Relaxed structures: WSi2

One point defect at a time was put into WSi2: Si vacancy; W vacancy; Si-on-W antisite. The perfect cell has 27 atoms. Its lattice was held, and the atoms relaxed.

WSi2 (I4/mmm), relaxed in LDA (VASP):
{"group": "I4/mmm", "cell": {"a": 3.193, "c": 7.793}, "sites": [["Si", "4e", 0, 0, 0.3348], ["W", "2a", 0, 0, 0]]}

A neutral Si vacancy in WSi2 (I4/mmm), 27-atom cell, relaxed in LDA (VASP):
{"group": "I4mm", "cell": {"a": 9.579, "c": 7.793}, "sites": [["Si", "2a", 0, 0, 0.0192], ["Si", "8c", 0.16, 0.16, 0.4971], ["Si", "8c", 0.1665, 0.1665, 0.8348], ["Si", "8d", 0, 0.3262, 0.331], ["Si", "8d", 0, 0.3337, 0.9999], ["W", "2a", 0, 0, 0.6788], ["W", "8c", 0.1716, 0.1716, 0.1631], ["W", "8d", 0, 0.3348, 0.6667]]}

A neutral W vacancy in WSi2 (I4/mmm), 27-atom cell, relaxed in LDA (VASP):
{"group": "I4/mmm", "cell": {"a": 9.579, "c": 7.793}, "sites": [["Si", "4e", 0, 0, 0.3368], ["Si", "16m", 0.1647, 0.1647, 0.161], ["Si", "16n", 0, 0.3321, 0.3331], ["W", "8h", 0.1656, 0.1656, 0.5], ["W", "8i", 0, 0.3343, 0]]}

A neutral Si-on-W antisite in WSi2 (I4/mmm), 27-atom cell, relaxed in LDA (VASP):
{"group": "I4/mmm", "cell": {"a": 9.579, "c": 7.793}, "sites": [["Si", "2a", 0, 0, 0], ["Si", "4e", 0, 0, 0.3326], ["Si", "16m", 0.17, 0.17, 0.1656], ["Si", "16n", 0, 0.3329, 0.3337], ["W", "8h", 0.1658, 0.1658, 0.5], ["W", "8i", 0, 0.335, 0]]}
